Relaxed structures: C13H10N4Te5

Biaxial strain was applied to C13H10N4Te5 in the (010) plane. Positive strain is tensile. The atoms and the rest of the lattice relaxed, so that the only stress is the imposed one.

C13H10N4Te5 (C2), relaxed in HSE06+D3 (VASP):
{"group": "C2", "cell": {"a": 19.427, "b": 6.759, "c": 7.943, "beta": 110.87}, "sites": [["C", "2a", 0, 0.0752, 0], ["C", "4c", 0.0752, 0.164, 0.4123], ["C", "4c", 0.0966, 0.0354, 0.304], ["C", "4c", 0.1252, 0.2171, 0.5828], ["C", "4c", 0.1665, 0.951, 0.3641], ["C", "4c", 0.1936, 0.1226, 0.6464], ["C", "4c", 0.2138, 0.9923, 0.5375], ["H", "4c", 0.0199, 0.2238, 0.3662], ["H", "4c", 0.0528, 0.8264, 0.1093], ["H", "4c", 0.1827, 0.8529, 0.2771], ["H", "4c", 0.2313, 0.1536, 0.7817], ["H", "4c", 0.2322, 0.4239, 0.413], ["N", "4c", 0.0471, 0.9717, 0.134], ["N", "4c", 0.1054, 0.3639, 0.6824], ["Te", "2a", 0, 0.3911, 0], ["Te", "4c", 0.0742, 0.6243, 0.5481], ["Te", "4c", 0.1449, 0.3579, 0.9599]]}

C13H10N4Te5 (C2), -1.5% biaxial strain in the (010) plane, relaxed in HSE06+D3 (VASP):
{"group": "C2", "cell": {"a": 19.17, "b": 6.885, "c": 7.799, "beta": 111.2}, "sites": [["C", "2a", 0, 0.0736, 0], ["C", "4c", 0.0769, 0.1626, 0.4168], ["C", "4c", 0.0987, 0.0341, 0.3086], ["C", "4c", 0.1279, 0.2175, 0.5895], ["C", "4c", 0.1696, 0.9511, 0.3713], ["C", "4c", 0.1975, 0.1254, 0.656], ["C", "4c", 0.2179, 0.9948, 0.5474], ["H", "4c", 0.0207, 0.2211, 0.3686], ["H", "4c", 0.0549, 0.8296, 0.1083], ["H", "4c", 0.1859, 0.8533, 0.284], ["H", "4c", 0.2271, 0.4286, 0.4014], ["H", "4c", 0.236, 0.1582, 0.7935], ["N", "4c", 0.0484, 0.9714, 0.1353], ["N", "4c", 0.1081, 0.3634, 0.6893], ["Te", "2a", 0, 0.3844, 0], ["Te", "4c", 0.0756, 0.6176, 0.5511], ["Te", "4c", 0.1486, 0.3563, 0.9722]]}

C13H10N4Te5 (C2), -1.5% biaxial strain in the (010) plane, relaxed in rVV10 (our DFT code):
{"group": "C2", "cell": {"a": 18.935, "b": 6.77, "c": 7.75, "beta": 110.1}, "sites": [["C", "2a", 0, 0.0738, 0], ["C", "4c", 0.0775, 0.1607, 0.4162], ["C", "4c", 0.1008, 0.0314, 0.3058], ["C", "4c", 0.1286, 0.2168, 0.5902], ["C", "4c", 0.1731, 0.9485, 0.367], ["C", "4c", 0.199, 0.1226, 0.6556], ["C", "4c", 0.221, 0.9911, 0.5447], ["H", "4c", 0.0205, 0.2195, 0.369], ["H", "4c", 0.0607, 0.8262, 0.0974], ["H", "4c", 0.1903, 0.8511, 0.277], ["H", "4c", 0.2231, 0.4244, 0.4049], ["H", "4c", 0.237, 0.1553, 0.7941], ["N", "4c", 0.0512, 0.968, 0.1312], ["N", "4c", 0.1068, 0.3633, 0.6917], ["Te", "2a", 0, 0.3946, 0], ["Te", "4c", 0.0775, 0.6328, 0.5505], ["Te", "4c", 0.1561, 0.3682, 0.9813]]}

C13H10N4Te5 (C2), -1.5% biaxial strain in the (010) plane, relaxed in r2SCAN+D3(BJ) (our DFT code):
{"group": "C2", "cell": {"a": 19.001, "b": 6.744, "c": 7.736, "beta": 110.74}, "sites": [["C", "2a", 0, 0.0735, 0], ["C", "4c", 0.0769, 0.1611, 0.4174], ["C", "4c", 0.0999, 0.0323, 0.3076], ["C", "4c", 0.1281, 0.217, 0.5915], ["C", "4c", 0.1718, 0.9501, 0.3692], ["C", "4c", 0.1985, 0.1248, 0.6572], ["C", "4c", 0.22, 0.9938, 0.5467], ["H", "4c", 0.0202, 0.2193, 0.3697], ["H", "4c", 0.0583, 0.8256, 0.1023], ["H", "4c", 0.1885, 0.8523, 0.2799], ["H", "4c", 0.2242, 0.4281, 0.4028], ["H", "4c", 0.2367, 0.158, 0.7955], ["N", "4c", 0.0499, 0.9681, 0.1335], ["N", "4c", 0.1068, 0.3633, 0.6928], ["Te", "2a", 0, 0.3911, 0], ["Te", "4c", 0.0763, 0.6274, 0.5531], ["Te", "4c", 0.1522, 0.3604, 0.9795]]}

C13H10N4Te5 (C2), -0.75% biaxial strain in the (010) plane, relaxed in HSE06+D3 (VASP):
{"group": "C2", "cell": {"a": 19.316, "b": 6.821, "c": 7.859, "beta": 111.2}, "sites": [["C", "2a", 0, 0.0731, 0], ["C", "4c", 0.0761, 0.1624, 0.4154], ["C", "4c", 0.0978, 0.034, 0.3072], ["C", "4c", 0.1267, 0.2173, 0.5873], ["C", "4c", 0.1684, 0.9515, 0.3687], ["C", "4c", 0.1959, 0.1253, 0.6525], ["C", "4c", 0.2163, 0.995, 0.5437], ["H", "4c", 0.0202, 0.2209, 0.3681], ["H", "4c", 0.0537, 0.8267, 0.1098], ["H", "4c", 0.1847, 0.8539, 0.2814], ["H", "4c", 0.2289, 0.4288, 0.406], ["H", "4c", 0.2342, 0.1579, 0.7891], ["N", "4c", 0.0477, 0.9704, 0.1352], ["N", "4c", 0.1067, 0.3632, 0.6871], ["Te", "2a", 0, 0.3865, 0], ["Te", "4c", 0.0749, 0.6206, 0.5507], ["Te", "4c", 0.147, 0.3563, 0.968]]}

C13H10N4Te5 (C2), -0.75% biaxial strain in the (010) plane, relaxed in rVV10 (our DFT code):
{"group": "C2", "cell": {"a": 19.08, "b": 6.71, "c": 7.809, "beta": 110.1}, "sites": [["C", "2a", 0, 0.0743, 0], ["C", "4c", 0.0771, 0.1609, 0.4149], ["C", "4c", 0.1003, 0.0319, 0.3042], ["C", "4c", 0.1278, 0.2165, 0.5882], ["C", "4c", 0.1721, 0.9488, 0.3644], ["C", "4c", 0.1978, 0.1216, 0.6524], ["C", "4c", 0.2196, 0.9906, 0.5412], ["H", "4c", 0.0204, 0.2198, 0.3686], ["H", "4c", 0.0601, 0.8246, 0.0978], ["H", "4c", 0.1893, 0.8517, 0.2745], ["H", "4c", 0.2249, 0.4233, 0.4092], ["H", "4c", 0.2355, 0.1535, 0.7902], ["N", "4c", 0.0508, 0.9679, 0.1307], ["N", "4c", 0.1059, 0.3632, 0.6896], ["Te", "2a", 0, 0.3976, 0], ["Te", "4c", 0.0767, 0.635, 0.5494], ["Te", "4c", 0.1546, 0.3688, 0.9773]]}

C13H10N4Te5 (C2), -0.75% biaxial strain in the (010) plane, relaxed in r2SCAN+D3(BJ) (our DFT code):
{"group": "C2", "cell": {"a": 19.146, "b": 6.688, "c": 7.794, "beta": 110.74}, "sites": [["C", "2a", 0, 0.0741, 0], ["C", "4c", 0.0764, 0.1617, 0.416], ["C", "4c", 0.0992, 0.0328, 0.3062], ["C", "4c", 0.1271, 0.2169, 0.5894], ["C", "4c", 0.1706, 0.95, 0.3671], ["C", "4c", 0.197, 0.1239, 0.6543], ["C", "4c", 0.2183, 0.9929, 0.5437], ["H", "4c", 0.0201, 0.2203, 0.369], ["H", "4c", 0.0576, 0.8242, 0.1029], ["H", "4c", 0.1872, 0.8519, 0.2781], ["H", "4c", 0.2264, 0.4263, 0.4063], ["H", "4c", 0.2348, 0.1564, 0.7919], ["N", "4c", 0.0494, 0.9682, 0.1332], ["N", "4c", 0.1058, 0.3635, 0.6906], ["Te", "2a", 0, 0.3939, 0], ["Te", "4c", 0.0756, 0.6302, 0.5523], ["Te", "4c", 0.1506, 0.3609, 0.9753]]}

C13H10N4Te5 (C2), +0.75% biaxial strain in the (010) plane, relaxed in HSE06+D3 (VASP):
{"group": "C2", "cell": {"a": 19.608, "b": 6.727, "c": 7.978, "beta": 111.2}, "sites": [["C", "2a", 0, 0.0729, 0], ["C", "4c", 0.0747, 0.1621, 0.4121], ["C", "4c", 0.0961, 0.0342, 0.304], ["C", "4c", 0.1245, 0.2169, 0.582], ["C", "4c", 0.166, 0.9519, 0.3638], ["C", "4c", 0.193, 0.1251, 0.645], ["C", "4c", 0.2132, 0.9951, 0.5364], ["H", "4c", 0.0195, 0.2204, 0.3663], ["H", "4c", 0.0524, 0.8231, 0.1103], ["H", "4c", 0.1821, 0.8542, 0.2771], ["H", "4c", 0.2307, 0.1577, 0.7797], ["H", "4c", 0.2327, 0.4285, 0.4145], ["N", "4c", 0.0467, 0.9693, 0.1343], ["N", "4c", 0.1044, 0.363, 0.6814], ["Te", "2a", 0, 0.3901, 0], ["Te", "4c", 0.0736, 0.625, 0.5481], ["Te", "4c", 0.1434, 0.3559, 0.9584]]}

C13H10N4Te5 (C2), +0.75% biaxial strain in the (010) plane, relaxed in rVV10 (our DFT code):
{"group": "C2", "cell": {"a": 19.368, "b": 6.618, "c": 7.927, "beta": 110.1}, "sites": [["C", "2a", 0, 0.0747, 0], ["C", "4c", 0.0761, 0.1612, 0.4122], ["C", "4c", 0.0989, 0.0327, 0.3011], ["C", "4c", 0.1261, 0.2159, 0.5837], ["C", "4c", 0.1699, 0.9495, 0.3594], ["C", "4c", 0.1953, 0.1208, 0.6455], ["C", "4c", 0.2168, 0.9904, 0.5339], ["H", "4c", 0.0202, 0.2201, 0.3677], ["H", "4c", 0.0586, 0.8214, 0.099], ["H", "4c", 0.1869, 0.8523, 0.2699], ["H", "4c", 0.2285, 0.4224, 0.418], ["H", "4c", 0.2326, 0.1516, 0.7815], ["N", "4c", 0.0498, 0.9676, 0.1301], ["N", "4c", 0.1041, 0.3625, 0.685], ["Te", "2a", 0, 0.4018, 0], ["Te", "4c", 0.0753, 0.6388, 0.5474], ["Te", "4c", 0.1516, 0.3684, 0.9689]]}

C13H10N4Te5 (C2), +0.75% biaxial strain in the (010) plane, relaxed in r2SCAN+D3(BJ) (our DFT code):
{"group": "C2", "cell": {"a": 19.436, "b": 6.605, "c": 7.912, "beta": 110.74}, "sites": [["C", "2a", 0, 0.0743, 0], ["C", "4c", 0.0752, 0.1619, 0.413], ["C", "4c", 0.0977, 0.0335, 0.3031], ["C", "4c", 0.1252, 0.2165, 0.5846], ["C", "4c", 0.1682, 0.9506, 0.3623], ["C", "4c", 0.1942, 0.1231, 0.6473], ["C", "4c", 0.2153, 0.9927, 0.5367], ["H", "4c", 0.0196, 0.2205, 0.3676], ["H", "4c", 0.056, 0.8211, 0.1041], ["H", "4c", 0.1847, 0.8526, 0.274], ["H", "4c", 0.2303, 0.4255, 0.4144], ["H", "4c", 0.2316, 0.155, 0.7831], ["N", "4c", 0.0484, 0.9678, 0.1325], ["N", "4c", 0.1039, 0.3631, 0.6854], ["Te", "2a", 0, 0.3976, 0], ["Te", "4c", 0.0743, 0.6339, 0.5499], ["Te", "4c", 0.1472, 0.3603, 0.9662]]}

C13H10N4Te5 (C2), +1.5% biaxial strain in the (010) plane, relaxed in HSE06+D3 (VASP):
{"group": "C2", "cell": {"a": 19.754, "b": 6.699, "c": 8.037, "beta": 111.2}, "sites": [["C", "2a", 0, 0.0725, 0], ["C", "4c", 0.0739, 0.1619, 0.4105], ["C", "4c", 0.0952, 0.0343, 0.3025], ["C", "4c", 0.1234, 0.2167, 0.5793], ["C", "4c", 0.1647, 0.9524, 0.3614], ["C", "4c", 0.1916, 0.1252, 0.6412], ["C", "4c", 0.2117, 0.9956, 0.5328], ["H", "4c", 0.0191, 0.22, 0.3655], ["H", "4c", 0.0513, 0.8213, 0.1116], ["H", "4c", 0.1808, 0.8547, 0.275], ["H", "4c", 0.2291, 0.158, 0.7749], ["H", "4c", 0.2346, 0.4294, 0.4189], ["N", "4c", 0.046, 0.9687, 0.1342], ["N", "4c", 0.1034, 0.3628, 0.6785], ["Te", "2a", 0, 0.3907, 0], ["Te", "4c", 0.0729, 0.6263, 0.5467], ["Te", "4c", 0.1416, 0.3551, 0.9536]]}

C13H10N4Te5 (C2), +1.5% biaxial strain in the (010) plane, relaxed in rVV10 (our DFT code):
{"group": "C2", "cell": {"a": 19.512, "b": 6.583, "c": 7.986, "beta": 110.1}, "sites": [["C", "2a", 0, 0.0744, 0], ["C", "4c", 0.0756, 0.1612, 0.4106], ["C", "4c", 0.0981, 0.033, 0.2996], ["C", "4c", 0.1253, 0.2158, 0.5811], ["C", "4c", 0.1688, 0.95, 0.3569], ["C", "4c", 0.1941, 0.1209, 0.6418], ["C", "4c", 0.2154, 0.9907, 0.5303], ["H", "4c", 0.02, 0.2199, 0.367], ["H", "4c", 0.0577, 0.8196, 0.1001], ["H", "4c", 0.1857, 0.8529, 0.2678], ["H", "4c", 0.2303, 0.4227, 0.4225], ["H", "4c", 0.2313, 0.1516, 0.7767], ["N", "4c", 0.0492, 0.9671, 0.1298], ["N", "4c", 0.1033, 0.3622, 0.6822], ["Te", "2a", 0, 0.403, 0], ["Te", "4c", 0.0747, 0.6403, 0.5462], ["Te", "4c", 0.1499, 0.3674, 0.9642]]}

C13H10N4Te5 (C2), +1.5% biaxial strain in the (010) plane, relaxed in r2SCAN+D3(BJ) (our DFT code):
{"group": "C2", "cell": {"a": 19.58, "b": 6.576, "c": 7.971, "beta": 110.74}, "sites": [["C", "2a", 0, 0.0737, 0], ["C", "4c", 0.0746, 0.1615, 0.4116], ["C", "4c", 0.0968, 0.0336, 0.3018], ["C", "4c", 0.1242, 0.2162, 0.5819], ["C", "4c", 0.167, 0.9512, 0.3599], ["C", "4c", 0.1929, 0.1234, 0.6435], ["C", "4c", 0.2138, 0.9935, 0.533], ["H", "4c", 0.0193, 0.2199, 0.367], ["H", "4c", 0.0549, 0.8191, 0.1054], ["H", "4c", 0.1834, 0.8536, 0.2718], ["H", "4c", 0.2302, 0.1555, 0.7782], ["H", "4c", 0.232, 0.4267, 0.419], ["N", "4c", 0.0477, 0.9671, 0.1324], ["N", "4c", 0.1029, 0.3625, 0.6827], ["Te", "2a", 0, 0.3982, 0], ["Te", "4c", 0.0736, 0.635, 0.5487], ["Te", "4c", 0.1456, 0.3592, 0.9615]]}

C13H10N4Te5 (C2), +1.5% biaxial strain in the (010) plane, other dimensions held, relaxed in HSE06+D3 (VASP):
{"group": "C2", "cell": {"a": 19.754, "b": 6.788, "c": 8.037, "beta": 111.2}, "sites": [["C", "2a", 0, 0.0732, 0], ["C", "4c", 0.0739, 0.1622, 0.4107], ["C", "4c", 0.0949, 0.0349, 0.3032], ["C", "4c", 0.1235, 0.2165, 0.5792], ["C", "4c", 0.1641, 0.9527, 0.3624], ["C", "4c", 0.1915, 0.1253, 0.6414], ["C", "4c", 0.2113, 0.9958, 0.5336], ["H", "4c", 0.0192, 0.2203, 0.3655], ["H", "4c", 0.0506, 0.8249, 0.1123], ["H", "4c", 0.1801, 0.8555, 0.2763], ["H", "4c", 0.2292, 0.1582, 0.7747], ["H", "4c", 0.2351, 0.4296, 0.4179], ["N", "4c", 0.0457, 0.9706, 0.1346], ["N", "4c", 0.1039, 0.3618, 0.6782], ["Te", "2a", 0, 0.3876, 0], ["Te", "4c", 0.0729, 0.6216, 0.5459], ["Te", "4c", 0.1416, 0.3538, 0.9531]]}

C13H10N4Te5 (C2), +1.5% biaxial strain in the (010) plane, other dimensions held, relaxed in rVV10 (our DFT code):
{"group": "C2", "cell": {"a": 19.512, "b": 6.659, "c": 7.986, "beta": 110.1}, "sites": [["C", "2a", 0, 0.0749, 0], ["C", "4c", 0.0757, 0.1619, 0.4106], ["C", "4c", 0.0979, 0.0333, 0.3002], ["C", "4c", 0.1255, 0.2162, 0.5808], ["C", "4c", 0.1682, 0.9494, 0.3581], ["C", "4c", 0.1941, 0.1212, 0.6419], ["C", "4c", 0.215, 0.9904, 0.5312], ["H", "4c", 0.0202, 0.2211, 0.3667], ["H", "4c", 0.0572, 0.8225, 0.1007], ["H", "4c", 0.1849, 0.8519, 0.2696], ["H", "4c", 0.2309, 0.422, 0.4212], ["H", "4c", 0.2314, 0.1521, 0.7765], ["N", "4c", 0.0489, 0.9686, 0.1303], ["N", "4c", 0.104, 0.3625, 0.6815], ["Te", "2a", 0, 0.4003, 0], ["Te", "4c", 0.0748, 0.6367, 0.545], ["Te", "4c", 0.1498, 0.3667, 0.9636]]}

C13H10N4Te5 (C2), +1.5% biaxial strain in the (010) plane, other dimensions held, relaxed in r2SCAN+D3(BJ) (our DFT code):
{"group": "C2", "cell": {"a": 19.58, "b": 6.645, "c": 7.971, "beta": 110.74}, "sites": [["C", "2a", 0, 0.0746, 0], ["C", "4c", 0.0747, 0.1622, 0.4114], ["C", "4c", 0.0966, 0.034, 0.3022], ["C", "4c", 0.1244, 0.2164, 0.5816], ["C", "4c", 0.1666, 0.9507, 0.361], ["C", "4c", 0.1929, 0.1236, 0.6436], ["C", "4c", 0.2135, 0.993, 0.5339], ["H", "4c", 0.0195, 0.2209, 0.3666], ["H", "4c", 0.0547, 0.8224, 0.1053], ["H", "4c", 0.1828, 0.8525, 0.2735], ["H", "4c", 0.2303, 0.1557, 0.778], ["H", "4c", 0.2326, 0.4257, 0.4178], ["N", "4c", 0.0475, 0.9688, 0.1326], ["N", "4c", 0.1034, 0.3626, 0.6819], ["Te", "2a", 0, 0.3961, 0], ["Te", "4c", 0.0736, 0.6315, 0.5474], ["Te", "4c", 0.1455, 0.3588, 0.9608]]}
